Relaxed structures: HfZrGeSiO8

In HfZrGeSiO8, every Si atom was replaced by Ti or Sn. Each began in the structure of HfZrGeSiO8, and the atoms and the lattice relaxed within its symmetry.

HfZrGeTiO8 (I-4), held on the lattice of HfZrGeSiO8, relaxed in PBEsol:
{"group": "I-4", "cell": {"a": 4.795, "c": 10.479}, "sites": [["Ge", "2a", 0, 0, 0], ["Hf", "2d", 0, 0.5, 0.75], ["O", "8g", 0.1823, 0.2224, 0.336], ["O", "8g", 0.1857, 0.748, 0.9125], ["Ti", "2c", 0, 0.5, 0.25], ["Zr", "2b", 0, 0, 0.5]]}
